Relaxed structures: Rb2TeO4

In Rb2TeO4, every Rb atom was replaced by Na, K or Cs. Each began in the structure of Rb2TeO4, and the atoms and the lattice relaxed within its symmetry.

Rb2TeO4 (I-42m), relaxed in PBEsol (VASP):
{"group": "I-42m", "cell": {"a": 6.629, "c": 9.322}, "sites": [["O", "8i", 0.1616, 0.1616, 0.1119], ["Rb", "4d", 0, 0.5, 0.25], ["Te", "2a", 0, 0, 0]]}

Rb2TeO4 (I-42m), relaxed in LDA (our DFT code):
{"group": "I-42m", "cell": {"a": 6.513, "c": 9.008}, "sites": [["O", "8i", 0.163, 0.163, 0.1142], ["Rb", "4d", 0, 0.5, 0.25], ["Te", "2a", 0, 0, 0]]}

Rb2TeO4 (I-42m), relaxed in r2SCAN+D3(BJ)-ATM (our DFT code):
{"group": "I-42m", "cell": {"a": 6.682, "c": 9.101}, "sites": [["O", "8i", 0.1593, 0.1593, 0.1128], ["Rb", "4d", 0, 0.5, 0.25], ["Te", "2a", 0, 0, 0]]}

Rb2TeO4 (I-42m), relaxed in SCAN+rVV10 (VASP):
{"group": "I-42m", "cell": {"a": 6.679, "c": 9.027}, "sites": [["O", "8i", 0.1604, 0.1604, 0.1137], ["Rb", "4d", 0, 0.5, 0.25], ["Te", "2a", 0, 0, 0]]}

Na2TeO4 (I-42m), relaxed in PBEsol (VASP):
{"group": "I-42m", "cell": {"a": 5.742, "c": 8.217}, "sites": [["Na", "4d", 0, 0.5, 0.25], ["O", "8i", 0.1868, 0.1868, 0.1263], ["Te", "2a", 0, 0, 0]]}

Na2TeO4 (I-42m), relaxed in LDA (our DFT code):
{"group": "I-42m", "cell": {"a": 5.676, "c": 7.738}, "sites": [["Na", "4d", 0, 0.5, 0.25], ["O", "8i", 0.1883, 0.1883, 0.1308], ["Te", "2a", 0, 0, 0]]}

Na2TeO4 (I-42m), relaxed in r2SCAN+D3(BJ)-ATM (our DFT code):
{"group": "I-42m", "cell": {"a": 5.744, "c": 7.839}, "sites": [["Na", "4d", 0, 0.5, 0.25], ["O", "8i", 0.1862, 0.1862, 0.1292], ["Te", "2a", 0, 0, 0]]}

Na2TeO4 (I-42m), relaxed in SCAN+rVV10 (VASP):
{"group": "I-42m", "cell": {"a": 5.753, "c": 7.641}, "sites": [["Na", "4d", 0, 0.5, 0.25], ["O", "8i", 0.1877, 0.1877, 0.1316], ["Te", "2a", 0, 0, 0]]}

K2TeO4 (I-42m), relaxed in PBEsol (VASP):
{"group": "I-42m", "cell": {"a": 6.375, "c": 8.994}, "sites": [["K", "4d", 0, 0.5, 0.25], ["O", "8i", 0.168, 0.168, 0.1158], ["Te", "2a", 0, 0, 0]]}

K2TeO4 (I-42m), relaxed in LDA (our DFT code):
{"group": "I-42m", "cell": {"a": 6.261, "c": 8.658}, "sites": [["K", "4d", 0, 0.5, 0.25], ["O", "8i", 0.1697, 0.1697, 0.1185], ["Te", "2a", 0, 0, 0]]}

K2TeO4 (I-42m), relaxed in r2SCAN+D3(BJ)-ATM (our DFT code):
{"group": "I-42m", "cell": {"a": 6.412, "c": 8.713}, "sites": [["K", "4d", 0, 0.5, 0.25], ["O", "8i", 0.1662, 0.1662, 0.1174], ["Te", "2a", 0, 0, 0]]}

K2TeO4 (I-42m), relaxed in SCAN+rVV10 (VASP):
{"group": "I-42m", "cell": {"a": 6.42, "c": 8.631}, "sites": [["K", "4d", 0, 0.5, 0.25], ["O", "8i", 0.1671, 0.1671, 0.1184], ["Te", "2a", 0, 0, 0]]}

Cs2TeO4 (I-42m), relaxed in PBEsol (VASP):
{"group": "I-42m", "cell": {"a": 6.912, "c": 9.674}, "sites": [["Cs", "4d", 0, 0.5, 0.25], ["O", "8i", 0.155, 0.155, 0.1081], ["Te", "2a", 0, 0, 0]]}

Cs2TeO4 (I-42m), relaxed in LDA (our DFT code):
{"group": "I-42m", "cell": {"a": 6.805, "c": 9.33}, "sites": [["Cs", "4d", 0, 0.5, 0.25], ["O", "8i", 0.1561, 0.1561, 0.1104], ["Te", "2a", 0, 0, 0]]}

Cs2TeO4 (I-42m), relaxed in r2SCAN+D3(BJ)-ATM (our DFT code):
{"group": "I-42m", "cell": {"a": 6.993, "c": 9.496}, "sites": [["Cs", "4d", 0, 0.5, 0.25], ["O", "8i", 0.1522, 0.1522, 0.1084], ["Te", "2a", 0, 0, 0]]}

Cs2TeO4 (I-42m), relaxed in SCAN+rVV10 (VASP):
{"group": "I-42m", "cell": {"a": 6.993, "c": 9.364}, "sites": [["Cs", "4d", 0, 0.5, 0.25], ["O", "8i", 0.1531, 0.1531, 0.1098], ["Te", "2a", 0, 0, 0]]}

Cs2TeO4 (I-42m), held on the lattice of Rb2TeO4, relaxed in r2SCAN (our DFT code):
{"group": "I-42m", "cell": {"a": 6.687, "c": 9.249}, "sites": [["Cs", "4d", 0, 0.5, 0.25], ["O", "8i", 0.1603, 0.1603, 0.1078], ["Te", "2a", 0, 0, 0]]}

Cs2TeO4 (I-42m), held on the lattice of Rb2TeO4, relaxed in PBEsol (VASP):
{"group": "I-42m", "cell": {"a": 6.629, "c": 9.321}, "sites": [["Cs", "4d", 0, 0.5, 0.25], ["O", "8i", 0.1631, 0.1631, 0.1082], ["Te", "2a", 0, 0, 0]]}

Cs2TeO4 (I-42m), held on the lattice of Rb2TeO4, relaxed in LDA (our DFT code):
{"group": "I-42m", "cell": {"a": 6.513, "c": 9.007}, "sites": [["Cs", "4d", 0, 0.5, 0.25], ["O", "8i", 0.1649, 0.1649, 0.1095], ["Te", "2a", 0, 0, 0]]}

Cs2TeO4 (I-42m), held on the lattice of Rb2TeO4, relaxed in r2SCAN+D3(BJ)-ATM (our DFT code):
{"group": "I-42m", "cell": {"a": 6.683, "c": 9.098}, "sites": [["Cs", "4d", 0, 0.5, 0.25], ["O", "8i", 0.1608, 0.1608, 0.1087], ["Te", "2a", 0, 0, 0]]}

Cs2TeO4 (I-42m), held on the lattice of Rb2TeO4, relaxed in SCAN+rVV10 (VASP):
{"group": "I-42m", "cell": {"a": 6.679, "c": 9.027}, "sites": [["Cs", "4d", 0, 0.5, 0.25], ["O", "8i", 0.1621, 0.1621, 0.1091], ["Te", "2a", 0, 0, 0]]}
